Crystal record: Hg2PBr (R-3m)

Hg2PBr was modelled from Cd2PBr (R-3m; itself made from HgTe by substitution) by replacing Cd by Hg.

Structure relaxed by PBE in the program VASP. Relaxed separately: the machine-learned potential PET-OMat-S.

Computing times, on virtual CPUs of a shared server
Method | k-points | One run
PBE (VASP) | 10×10×10 | 3.2 min on 1 CPU
r2SCAN (VASP) | 10×10×10 | 7 min on 4 CPUs
PET-OMat-S | n/a | under 1 s on 1 CPU
One run is the wall time to compute the 4-atom cell from scratch, at fixed geometry with those k-points, plus any analysis of its bands, orbitals and charges, which differs between methods.

A machine-learned potential finds that this structure, once disturbed, distorts and gains at least 155 meV per atom. The density of states is a broadened average over interpolated bands, and can be 20% or more from the value at the Fermi level itself. The formation energy's elemental references include the Br2 molecule and orthorhombic P. The Fermi velocity is from interpolated bands, which at times puts it 10 to 20% too low.

Property | PBE | PET-OMat-S
Formation energy (eV/atom) | 0.031 | 0.019
Volume per atom (Å³) | 25.13 | 25.15
Bulk modulus (GPa) | n/a | 42
Density of states at E_F (states/eV per atom) | 0.34 | n/a
Mean Fermi velocity (10⁵ m/s) | 6.1 | n/a

It has no band gap in PBE. In GPAW, PBE gives a formation energy of −0.011 eV/atom.

At 0 K, PET-OMat-S finds it unstable, with imaginary vibration at the zone centre (down to 39i cm⁻¹). In PBE it is unstable against its elements.

The crystal is trigonal (R-3m). Its primitive cell in JSON:
{"lattice_angstrom": [[0.0, 2.0403, 3.5339], [0.0, 4.0806, 0.0], [-6.9715, -2.0403, 1.178]], "species": ["P", "Br", "Hg", "Hg"], "fractional": [[0.0, 0.0, 0.0], [0.5, 0.0, 0.5], [0.2677, 0.4647, 0.197], [0.7323, 0.5353, 0.803]]}